Relaxed structures: MgCdTe2

In MgCdTe2, one Te atom in 16 was replaced by Sb, I or Bi. All runs used one cell of 32 atoms, in which the atoms and the lattice relaxed.

Sb substituting for Te in MgCdTe2 (P-4m2), 1 in 16, relaxed in PBEsol (VASP):
{"group": "Fmm2", "cell": {"a": 18.309, "b": 18.318, "c": 12.893}, "sites": [["Cd", "8d", 0.1198, 0, 0.8709], ["Cd", "8d", 0.1247, 0, 0.3759], ["Cd", "16e", 0.1254, 0.2491, 0.8755], ["Mg", "8c", 0, 0.1247, 0.1245], ["Mg", "8c", 0, 0.1265, 0.6249], ["Mg", "16e", 0.2499, 0.1242, 0.626], ["Sb", "4a", 0, 0, 0.7432], ["Te", "4a", 0, 0, 0.2484], ["Te", "8b", 0.25, 0.25, 0.2478], ["Te", "8c", 0, 0.249, 0.2495], ["Te", "8d", 0.2497, 0, 0.7503], ["Te", "16e", 0.1253, 0.1243, 0.0021], ["Te", "16e", 0.1254, 0.1255, 0.5016]]}

I substituting for Te in MgCdTe2 (P-4m2), 1 in 16, relaxed in PBEsol (VASP):
{"group": "Fmm2", "cell": {"a": 18.479, "b": 18.482, "c": 12.925}, "sites": [["Cd", "8c", 0, 0.1244, 0.8774], ["Cd", "8c", 0, 0.1384, 0.3627], ["Cd", "16e", 0.2484, 0.1253, 0.8757], ["I", "4a", 0, 0, 0.502], ["Mg", "8d", 0.1253, 0, 0.1236], ["Mg", "8d", 0.13, 0, 0.6317], ["Mg", "16e", 0.1266, 0.2497, 0.1252], ["Te", "4a", 0, 0, 0.0032], ["Te", "8b", 0.25, 0.25, 0.0013], ["Te", "8c", 0, 0.2484, 0.0061], ["Te", "8d", 0.2495, 0, 0.5014], ["Te", "16e", 0.1237, 0.1257, 0.7483], ["Te", "16e", 0.1275, 0.1244, 0.2473]]}

Bi substituting for Te in MgCdTe2 (P-4m2), 1 in 16, relaxed in PBEsol (VASP):
{"group": "Fmm2", "cell": {"a": 18.328, "b": 18.374, "c": 12.901}, "sites": [["Bi", "4a", 0, 0, 0.7395], ["Cd", "8d", 0.1219, 0, 0.8734], ["Cd", "8d", 0.1244, 0, 0.3759], ["Cd", "16e", 0.126, 0.2492, 0.8756], ["Mg", "8c", 0, 0.1243, 0.1247], ["Mg", "8c", 0, 0.1305, 0.6228], ["Mg", "16e", 0.2499, 0.1242, 0.6264], ["Te", "4a", 0, 0, 0.2483], ["Te", "8b", 0.25, 0.25, 0.2474], ["Te", "8c", 0, 0.2476, 0.2506], ["Te", "8d", 0.2498, 0, 0.2501], ["Te", "16e", 0.1254, 0.1248, 0.0024], ["Te", "16e", 0.1259, 0.1254, 0.5012]]}
